Relaxed structures: Pb2HfTiO6

Biaxial strain was applied to Pb2HfTiO6 in the (100) plane. Positive strain is tensile. Indices refer to the conventional cell of the ordered crystal (Pmm2). On the tetragonal axes of the simpler crystal in which Ti and Hf aren't told apart, (100) is of the type {100}. The atoms and the rest of the lattice relaxed, so that the only stress is the imposed one.

Pb2HfTiO6 (Pmm2), relaxed in PBE (Quantum ESPRESSO):
{"group": "Pmm2", "cell": {"a": 4.06, "b": 8.015, "c": 4.303}, "sites": [["Hf", "1b", 0, 0.5, 0.0972], ["O", "1a", 0, 0, 0.5226], ["O", "1b", 0, 0.5, 0.5599], ["O", "1c", 0.5, 0, 0.0279], ["O", "1d", 0.5, 0.5, 0.0241], ["O", "2g", 0, 0.2396, 0.024], ["Pb", "2h", 0.5, 0.242, 0.6632], ["Ti", "1a", 0, 0, 0.114]]}

Pb2HfTiO6 (Pmm2), -1.2% biaxial strain in the (100) plane, relaxed in PBE (Quantum ESPRESSO):
{"group": "Pm", "cell": {"a": 4.097, "b": 7.919, "c": 4.245, "beta": 90.03}, "sites": [["Hf", "1b", 0, 0.5, 0.0929], ["O", "1a", 0.0002, 0, 0.5288], ["O", "1a", 0.5006, 0, 0.0326], ["O", "1b", 0.0002, 0.5, 0.5629], ["O", "1b", 0.5001, 0.5, 0.0302], ["O", "2c", 0.0005, 0.2391, 0.0224], ["Pb", "2c", 0.4995, 0.2414, 0.6574], ["Ti", "1a", 0.9988, 0, 0.1131]]}

Pb2HfTiO6 (Pmm2), +1.2% biaxial strain in the (100) plane, relaxed in PBE (Quantum ESPRESSO):
{"group": "Pm", "cell": {"a": 4.027, "b": 8.112, "c": 4.348, "beta": 90.02}, "sites": [["Hf", "1b", 0.0001, 0.5, 0.1008], ["O", "1a", 0.0001, 0, 0.5175], ["O", "1a", 0.5002, 0, 0.0241], ["O", "1b", 0.0002, 0.5, 0.5569], ["O", "1b", 0.5001, 0.5, 0.0185], ["O", "2c", 0.0002, 0.2401, 0.0256], ["Pb", "2c", 0.4997, 0.2424, 0.6682], ["Ti", "1a", 0.9997, 0, 0.1146]]}

Pb2HfTiO6 (Pmm2), +2.4% biaxial strain in the (100) plane, relaxed in PBE (Quantum ESPRESSO):
{"group": "Pmm2", "cell": {"a": 3.994, "b": 8.208, "c": 4.4}, "sites": [["Hf", "1d", 0.5, 0.5, 0.1047], ["O", "1a", 0, 0, 0.0205], ["O", "1b", 0, 0.5, 0.0128], ["O", "1c", 0.5, 0, 0.5123], ["O", "1d", 0.5, 0.5, 0.5531], ["O", "2h", 0.5, 0.2407, 0.0269], ["Pb", "2g", 0, 0.2428, 0.6736], ["Ti", "1c", 0.5, 0, 0.1156]]}

Pb2HfTiO6 (Pmm2), +2.4% biaxial strain in the (100) plane, other dimensions held, relaxed in PBE (Quantum ESPRESSO):
{"group": "Pm", "cell": {"a": 4.062, "b": 8.208, "c": 4.4, "beta": 90.01}, "sites": [["Hf", "1b", 0.0001, 0.5, 0.1022], ["O", "1a", 0.0001, 0, 0.5094], ["O", "1a", 0.5004, 0, 0.0206], ["O", "1b", 0.0004, 0.5, 0.5514], ["O", "1b", 0.5002, 0.5, 0.0191], ["O", "2c", 0.0004, 0.2405, 0.0241], ["Pb", "2c", 0.4995, 0.2428, 0.6776], ["Ti", "1a", 0.9992, 0, 0.114]]}
